Relaxed structures: Zr4Ag

One point defect at a time was put into Zr4Ag: Zr-on-Ag antisite; Zr interstitial; C interstitial. The perfect cell has 25 atoms. Its lattice was held, and the atoms relaxed.

Zr4Ag (I4/mmm), relaxed in r2SCAN+SOC:
{"group": "I4/mmm", "cell": {"a": 3.203, "c": 21.387}, "sites": [["Ag", "2a", 0, 0, 0], ["Zr", "4e", 0, 0, 0.197], ["Zr", "4e", 0, 0, 0.4063]]}

A neutral Zr-on-Ag antisite in Zr4Ag (I4/mmm), 25-atom cell, relaxed in r2SCAN:
{"group": "I4/m", "cell": {"a": 7.161, "c": 21.393}, "sites": [["Ag", "8h", 0.1001, 0.7054, 0.5], ["Zr", "2a", 0, 0, 0], ["Zr", "4e", 0, 0, 0.1944], ["Zr", "4e", 0, 0, 0.4045], ["Zr", "16i", 0.0994, 0.7011, 0.3016], ["Zr", "16i", 0.1017, 0.6982, 0.095]]}

A neutral Zr-on-Ag antisite in Zr4Ag (I4/mmm), 25-atom cell, relaxed in PBEsol:
{"group": "I4/m", "cell": {"a": 7.057, "c": 21.153}, "sites": [["Ag", "8h", 0.0988, 0.7068, 0.5], ["Zr", "2a", 0, 0, 0], ["Zr", "4e", 0, 0, 0.1946], ["Zr", "4e", 0, 0, 0.4039], ["Zr", "16i", 0.0999, 0.7008, 0.3012], ["Zr", "16i", 0.1015, 0.6972, 0.0948]]}

A neutral Zr-on-Ag antisite in Zr4Ag (I4/mmm), 25-atom cell, relaxed in r2SCAN+SOC:
{"group": "I4/m", "cell": {"a": 7.162, "c": 21.387}, "sites": [["Ag", "8h", 0.1002, 0.7054, 0.5], ["Zr", "2a", 0, 0, 0], ["Zr", "4e", 0, 0, 0.1943], ["Zr", "4e", 0, 0, 0.4045], ["Zr", "16i", 0.0995, 0.7011, 0.3016], ["Zr", "16i", 0.1017, 0.6981, 0.0949]]}

A neutral Zr interstitial in Zr4Ag (I4/mmm), 25-atom cell, relaxed in r2SCAN:
{"group": "I4", "cell": {"a": 7.161, "c": 21.393}, "sites": [["Ag", "2a", 0, 0, 0.594], ["Ag", "8c", 0.1176, 0.6606, 0.1007], ["Zr", "2a", 0, 0, 0.055], ["Zr", "2a", 0, 0, 0.1933], ["Zr", "2a", 0, 0, 0.4025], ["Zr", "2a", 0, 0, 0.7893], ["Zr", "2a", 0, 0, 0.9316], ["Zr", "8c", 0.101, 0.7032, 0.2921], ["Zr", "8c", 0.1073, 0.6998, 0.6928], ["Zr", "8c", 0.1171, 0.6697, 0.8953], ["Zr", "8c", 0.1206, 0.6954, 0.5032]]}

A neutral Zr interstitial in Zr4Ag (I4/mmm), 25-atom cell, relaxed in PBEsol:
{"group": "I4", "cell": {"a": 7.057, "c": 21.153}, "sites": [["Ag", "2a", 0, 0, 0.5937], ["Ag", "8c", 0.1198, 0.6581, 0.1008], ["Zr", "2a", 0, 0, 0.0586], ["Zr", "2a", 0, 0, 0.1922], ["Zr", "2a", 0, 0, 0.4037], ["Zr", "2a", 0, 0, 0.794], ["Zr", "2a", 0, 0, 0.9386], ["Zr", "8c", 0.1013, 0.7078, 0.2916], ["Zr", "8c", 0.1061, 0.7011, 0.6937], ["Zr", "8c", 0.1085, 0.6742, 0.8918], ["Zr", "8c", 0.1207, 0.6948, 0.5022]]}

A neutral Zr interstitial in Zr4Ag (I4/mmm), 25-atom cell, relaxed in r2SCAN+SOC:
{"group": "I4", "cell": {"a": 7.162, "c": 21.387}, "sites": [["Ag", "2a", 0, 0, 0.5941], ["Ag", "8c", 0.1175, 0.6607, 0.1007], ["Zr", "2a", 0, 0, 0.0547], ["Zr", "2a", 0, 0, 0.1934], ["Zr", "2a", 0, 0, 0.4023], ["Zr", "2a", 0, 0, 0.7891], ["Zr", "2a", 0, 0, 0.9313], ["Zr", "8c", 0.1016, 0.7028, 0.2922], ["Zr", "8c", 0.1074, 0.6996, 0.6927], ["Zr", "8c", 0.1175, 0.6694, 0.8954], ["Zr", "8c", 0.1208, 0.6954, 0.5033]]}

A neutral C interstitial in Zr4Ag (I4/mmm), 25-atom cell, relaxed in r2SCAN:
{"group": "I4", "cell": {"a": 7.161, "c": 21.393}, "sites": [["Ag", "2a", 0, 0, 0.6023], ["Ag", "8c", 0.1, 0.7009, 0.1003], ["C", "2a", 0, 0, 0.8998], ["Zr", "2a", 0, 0, 0.0055], ["Zr", "2a", 0, 0, 0.1919], ["Zr", "2a", 0, 0, 0.4037], ["Zr", "2a", 0, 0, 0.7951], ["Zr", "8c", 0.0915, 0.7039, 0.2948], ["Zr", "8c", 0.0951, 0.7018, 0.5083], ["Zr", "8c", 0.0994, 0.6999, 0.6934], ["Zr", "8c", 0.1014, 0.6995, 0.9041]]}

A neutral C interstitial in Zr4Ag (I4/mmm), 25-atom cell, relaxed in PBEsol:
{"group": "I4", "cell": {"a": 7.057, "c": 21.153}, "sites": [["Ag", "2a", 0, 0, 0.6022], ["Ag", "8c", 0.1001, 0.7003, 0.1003], ["C", "2a", 0, 0, 0.9011], ["Zr", "2a", 0, 0, 0.0062], ["Zr", "2a", 0, 0, 0.1926], ["Zr", "2a", 0, 0, 0.4028], ["Zr", "2a", 0, 0, 0.7957], ["Zr", "8c", 0.0937, 0.7027, 0.2957], ["Zr", "8c", 0.0959, 0.7018, 0.5079], ["Zr", "8c", 0.1, 0.6995, 0.6936], ["Zr", "8c", 0.1021, 0.6988, 0.9028]]}

A neutral C interstitial in Zr4Ag (I4/mmm), 25-atom cell, relaxed in r2SCAN+SOC:
{"group": "I4", "cell": {"a": 7.162, "c": 21.387}, "sites": [["Ag", "2a", 0, 0, 0.6022], ["Ag", "8c", 0.1, 0.7009, 0.1004], ["C", "2a", 0, 0, 0.8997], ["Zr", "2a", 0, 0, 0.0055], ["Zr", "2a", 0, 0, 0.1918], ["Zr", "2a", 0, 0, 0.4038], ["Zr", "2a", 0, 0, 0.795], ["Zr", "8c", 0.0914, 0.7039, 0.2947], ["Zr", "8c", 0.0952, 0.7017, 0.5084], ["Zr", "8c", 0.0994, 0.6999, 0.6933], ["Zr", "8c", 0.1015, 0.6995, 0.9042]]}
